Relaxed structures: AsNbO4

In AsNbO4, one As atom in 6 was replaced by Si, Ni or Sn. All runs used one cell of 36 atoms, in which the atoms and the lattice relaxed.

AsNbO4 (P-1), relaxed in r2SCAN+rVV10:
{"group": "P-1", "cell": {"a": 5.117, "b": 5.119, "c": 6.743, "alpha": 103.38, "beta": 101.03, "gamma": 102.24}, "sites": [["As", "2i", 0.4727, 0.7994, 0.1757], ["Nb", "2i", 0.1592, 0.2947, 0.435], ["O", "2i", 0.0973, 0.5319, 0.6899], ["O", "2i", 0.2002, 0.0206, 0.6317], ["O", "2i", 0.2737, 0.0302, 0.2296], ["O", "2i", 0.4301, 0.6034, 0.3657]]}

Si substituting for As in AsNbO4 (P-1), 1 in 6, spin-polarized, relaxed in r2SCAN+rVV10:
36
Lattice="-2.8064 -3.0666 -6.2328 6.2125 -5.0179 0.0249 -6.3535 -1.9171 6.2102" pbc="T T T"
As -0.364 -4.436 -5.171
O -1.703 -3.384 -4.825
O 2.034 -6.358 -4.306
O -0.613 -5.77 -3.961
O -4.253 -3.882 -3.937
Nb -2.84 -2.44 -3.526
Nb -4.005 -5.621 -2.691
Nb 1.124 -5.644 -2.7
O -0.021 -7.307 -2.257
O -2.588 -4.179 -2.271
O 2.546 -4.192 -2.297
O -1.103 -2.305 -2.272
O -2.665 -6.735 -1.905
O 2.465 -6.74 -1.893
O -5.161 -4.677 -1.404
O -0.003 -4.688 -1.408
As -1.348 -3.65 -1.052
As -0.291 -8.628 -1.041
As -2.674 -1.342 1.061
Si -1.65 -6.32 1.323
O -2.907 -5.313 1.371
O 2.199 -5.31 1.423
O -5.4 -3.267 1.879
O -0.289 -3.258 1.924
O -1.835 -7.705 2.217
O -0.351 -5.829 2.227
O -5.476 -5.817 2.251
O -2.927 -2.691 2.255
Nb -4.062 -4.369 2.669
Nb 1.045 -4.367 2.712
Nb -6.3 -2.564 3.49
O 1.296 -6.115 3.956
O -2.336 -4.236 3.951
O -4.973 -3.661 4.29
O -1.25 -6.628 4.785
As -2.585 -5.582 5.149

Si substituting for As in AsNbO4 (P-1), 1 in 6, spin-polarized, relaxed in rVV10:
36
Lattice="-2.8621 -3.0792 -6.0982 6.3031 -5.1113 0.0749 -6.4195 -1.9824 6.0773" pbc="T T T"
As -0.386 -4.5 -5.121
O -1.744 -3.393 -4.809
O 2.065 -6.471 -4.22
O -0.631 -5.85 -3.859
O -4.316 -3.937 -3.867
Nb -2.889 -2.467 -3.469
Nb -4.071 -5.687 -2.593
Nb 1.136 -5.721 -2.594
O -0.021 -7.41 -2.158
O -2.634 -4.223 -2.196
O 2.572 -4.241 -2.197
O -1.122 -2.321 -2.211
O -2.713 -6.812 -1.793
O 2.49 -6.827 -1.768
O -5.227 -4.752 -1.272
O 0.011 -4.768 -1.269
As -0.295 -8.738 -0.887
As -1.361 -3.693 -0.941
As -2.72 -1.391 0.965
Si -1.662 -6.456 1.278
O -2.917 -5.414 1.299
O 2.225 -5.401 1.345
O -5.453 -3.355 1.803
O -0.276 -3.349 1.86
O -1.85 -7.851 2.194
O -0.344 -5.961 2.191
O -5.522 -5.942 2.197
O -2.963 -2.761 2.209
Nb -4.102 -4.469 2.616
Nb 1.066 -4.461 2.672
Nb -6.372 -2.62 3.431
O 1.318 -6.229 3.937
O -2.349 -4.322 3.907
O -5.033 -3.727 4.252
O -1.238 -6.79 4.815
As -2.591 -5.691 5.15

Ni substituting for As in AsNbO4 (P-1), 1 in 6, spin-polarized, relaxed in r2SCAN+rVV10 (doubtful: this method may have relaxed the cell to another structure than the given one):
36
Lattice="-3.035 -3.1221 -5.8734 6.1704 -5.1158 0.281 -5.9753 -1.8554 5.3832" pbc="T T T"
As -0.446 -4.55 -4.932
O -1.722 -3.397 -4.669
O 1.935 -6.45 -3.974
O -4.224 -3.922 -3.879
O -0.75 -5.817 -3.665
Nb -2.824 -2.421 -3.347
Nb -4.048 -5.676 -2.642
Nb 1.014 -5.759 -2.491
O -0.072 -7.487 -2.182
O -2.723 -4.181 -2.069
O -1.195 -2.356 -2.098
O 2.323 -4.251 -1.972
O -2.732 -6.792 -1.756
O 2.289 -6.819 -1.536
O -5.289 -4.744 -1.361
As -0.392 -8.688 -0.875
O -0.388 -5.09 -0.903
As -1.62 -3.856 -0.729
Ni -1.276 -6.359 0.516
O -2.565 -4.88 0.548
As -2.395 -1.348 0.763
O 2.48 -5.319 1.214
O -5.113 -3.253 1.277
O -5.181 -5.845 1.677
O -0.125 -3.296 1.676
O -1.607 -7.777 1.845
O -0.034 -5.906 1.94
O -2.77 -2.571 2.018
Nb -3.853 -4.336 2.184
Nb 1.189 -4.495 2.509
Nb 0.037 -7.615 3.115
O -2.098 -4.304 3.422
O -4.761 -3.628 3.698
O 1.407 -6.16 3.811
O -1.155 -6.743 4.428
As -2.434 -5.589 4.672

Ni substituting for As in AsNbO4 (P-1), 1 in 6, spin-polarized, relaxed in rVV10:
36
Lattice="-2.875 -3.0873 -5.9466 6.327 -5.1713 0.0953 -6.3911 -1.9704 5.9001" pbc="T T T"
As -0.394 -4.557 -5.027
O -1.75 -3.447 -4.715
O 2.101 -6.518 -4.121
O -0.623 -5.907 -3.756
O -4.296 -3.949 -3.763
Nb -2.872 -2.476 -3.375
Nb 1.163 -5.77 -2.52
Nb -4.035 -5.713 -2.483
O 2.584 -4.272 -2.164
O 0.019 -7.474 -2.069
O -2.631 -4.232 -2.078
O -1.116 -2.345 -2.132
O 2.514 -6.864 -1.67
O -2.67 -6.835 -1.646
O -5.253 -4.792 -1.188
O 0.008 -4.836 -1.174
As -1.328 -3.708 -0.853
As -0.258 -8.805 -0.8
As -2.69 -1.39 0.926
O -3.018 -5.236 1.027
Ni -1.735 -6.45 1.093
O 2.293 -5.425 1.304
O -5.421 -3.348 1.677
O -0.266 -3.397 1.853
O -1.752 -8 2.091
O -5.506 -5.966 2.104
O -0.228 -6.032 2.093
O -2.953 -2.727 2.182
Nb -4.09 -4.458 2.504
Nb 1.109 -4.525 2.636
Nb -0.045 -7.772 3.395
O -2.302 -4.356 3.788
O 1.353 -6.269 3.881
O -5.033 -3.706 4.138
O -1.22 -6.84 4.695
As -2.563 -5.724 5.023

Sn substituting for As in AsNbO4 (P-1), 1 in 6, spin-polarized, relaxed in r2SCAN+rVV10:
36
Lattice="-2.8116 -3.0338 -6.0854 6.2321 -5.0504 0.067 -6.3621 -1.9634 6.0958" pbc="T T T"
As -0.388 -4.462 -5.04
O -1.747 -3.431 -4.722
O 2.05 -6.371 -4.181
O -0.62 -5.798 -3.818
O -4.258 -3.868 -3.785
Nb -2.823 -2.421 -3.407
Nb -3.998 -5.613 -2.563
Nb 1.141 -5.641 -2.607
O 2.556 -4.177 -2.253
O -1.093 -2.303 -2.169
O 0.009 -7.339 -2.128
O -2.593 -4.155 -2.126
O 2.475 -6.715 -1.756
O -2.655 -6.717 -1.694
O -5.168 -4.685 -1.236
O -0.023 -4.739 -1.244
As -0.252 -8.651 -0.918
As -1.327 -3.61 -0.942
Sn -1.589 -6.464 0.784
As -2.657 -1.357 1.053
O -3.09 -5.228 1.178
O 2.242 -5.333 1.423
O -5.4 -3.296 1.805
O -0.289 -3.31 1.961
O -1.814 -7.857 2.247
O -0.252 -5.885 2.234
O -5.544 -5.86 2.285
O -2.935 -2.674 2.269
Nb -4.054 -4.408 2.586
Nb 1.066 -4.457 2.723
Nb -0.083 -7.641 3.487
O -2.322 -4.278 3.878
O 1.312 -6.153 3.993
O -5 -3.663 4.231
O -1.243 -6.674 4.76
As -2.581 -5.622 5.084

Sn substituting for As in AsNbO4 (P-1), 1 in 6, spin-polarized, relaxed in rVV10:
36
Lattice="-2.8363 -3.0891 -6.0106 6.3283 -5.1643 0.058 -6.4488 -1.9836 6.0274" pbc="T T T"
As -0.398 -4.559 -5.033
O -1.768 -3.467 -4.741
O 2.089 -6.507 -4.165
O -0.619 -5.918 -3.766
O -4.292 -3.946 -3.77
Nb -2.855 -2.461 -3.393
Nb 1.178 -5.759 -2.558
Nb -4.028 -5.71 -2.525
O 2.585 -4.255 -2.19
O -1.09 -2.344 -2.165
O 0.041 -7.492 -2.089
O -2.616 -4.221 -2.093
O 2.534 -6.849 -1.715
O -2.669 -6.835 -1.61
O -0.012 -4.875 -1.152
O -5.198 -4.808 -1.161
As -1.311 -3.661 -0.886
As -0.204 -8.85 -0.838
Sn -1.643 -6.56 0.68
As -2.718 -1.391 0.982
O -3.134 -5.257 1.118
O 2.274 -5.403 1.321
O -5.465 -3.358 1.754
O -0.278 -3.395 1.923
O -1.836 -7.998 2.191
O -0.24 -6.004 2.186
O -5.603 -5.971 2.255
O -2.985 -2.708 2.257
Nb -4.111 -4.485 2.561
Nb 1.104 -4.566 2.676
Nb -0.072 -7.777 3.438
O -2.333 -4.356 3.834
O 1.341 -6.27 3.943
O -5.073 -3.695 4.222
O -1.24 -6.838 4.766
As -2.576 -5.718 5.088
